Relaxed structures: SiGe

In SiGe, every Ge atom was replaced by C or Sn. Each began in the structure of SiGe, and the atoms and the lattice relaxed within its symmetry.

SiC (P3m1), unstable to distortion according to a learned potential, relaxed in PBEsol (GPAW):
{"group": "P3m1", "cell": {"a": 2.866, "c": 12.278}, "sites": [["C", "1a", 0, 0, 0.1217], ["C", "1a", 0, 0, 0.4356], ["C", "1a", 0, 0, 0.5601], ["C", "1b", "1/3", "2/3", 0.6019], ["Si", "1a", 0, 0, 0.9676], ["Si", "1b", "1/3", "2/3", 0.7594], ["Si", "1c", "2/3", "1/3", 0.1795], ["Si", "1c", "2/3", "1/3", 0.3743]]}

SiSn (P3m1), relaxed in PBEsol (GPAW):
{"group": "P3m1", "cell": {"a": 4.194, "c": 14.014}, "sites": [["Si", "1a", 0, 0, 0.907], ["Si", "1b", "1/3", "2/3", 0.8632], ["Si", "1c", "2/3", "1/3", 0.1566], ["Si", "1c", "2/3", "1/3", 0.3254], ["Sn", "1a", 0, 0, 0.0924], ["Sn", "1a", 0, 0, 0.3892], ["Sn", "1a", 0, 0, 0.5884], ["Sn", "1b", "1/3", "2/3", 0.6779]]}
